Computed properties of Co2Ag2Cu (R3m)

The starting structure is that of Ag (Fm-3m), with 2/5 of the Ag replaced by Co and 1/5 of the Ag replaced by Cu in one ordered arrangement.

PBEsol: plane-wave DFT (VASP), gave the structure
MACE-MPA-0: machine-learned potential, relaxed for itself
r2SCAN: meta-GGA DFT (VASP), relaxed for itself

Computing times, on virtual CPUs of a shared Intel Xeon server
Method | k-points | One run
PBEsol (VASP) | 16×16×16 | not given
r2SCAN (VASP) | 16×16×16 | not given
MACE-MPA-0 | n/a | 1.1 s on 1 CPU
PBEsol+DMFT (w2dynamics) | 14×14×14 | 13 min on 8 CPUs
One run is the wall time to compute the 5-atom cell from scratch, at fixed geometry with those k-points, plus any analysis of its bands, orbitals and charges, which differs between methods. DMFT's k-points and times are for primitive cells, which can have fewer atoms, and one run covers its bands and all the iterations of its loop.

The density of states is a broadened average over interpolated bands, and can be 20% or more from the value at the Fermi level itself. The spins were started parallel, and another order may lie lower.

Property | Method and value
Formation energy (eV/atom) | PBEsol gives 0.357, MACE-MPA-0 gives 0.358
Spin moment per atom (μB) | PBEsol gives 0.65, r2SCAN gives 0.76
Volume per atom (Å³) | PBEsol gives 13.27, MACE-MPA-0 gives 14.15, r2SCAN gives 13.86
Bulk modulus (GPa) | MACE-MPA-0 gives 127
Density of states at E_F (states/eV per atom) | PBEsol gives 1.00, r2SCAN gives 0.55

It has no band gap in PBEsol, and the states at the Fermi level are mainly Co d. Dynamical mean-field theory (PBEsol+DMFT in w2dynamics; U = 7.3 eV and J = 0.88 eV on Co d) describes the paramagnet at 600 K. Such results depend on U and J. The paramagnet is a metal whose quasiparticles are damped, so its mass enhancement is rough. It has a mass enhancement of 4.5 and unscreened d moments of up to 1.4 μB.

At 0 K, MACE-MPA-0 finds it unstable, with imaginary vibration in a supercell of 80 atoms (down to 49i cm⁻¹). In PBEsol it is unstable against its elements.

{"space_group": "R3m (No. 160, hexagonal axes)", "abc_angstrom": [2.65, 2.65, 32.732], "angles": [90, 90, 120], "sites": [["Co", "3a", 0, 0, 0.8001], ["Co", "3a", 0, 0, 0.6034], ["Cu", "3a", 0, 0, 0.9964], ["Ag", "3a", 0, 0, 0.3985], ["Ag", "3a", 0, 0, 0.2016]]}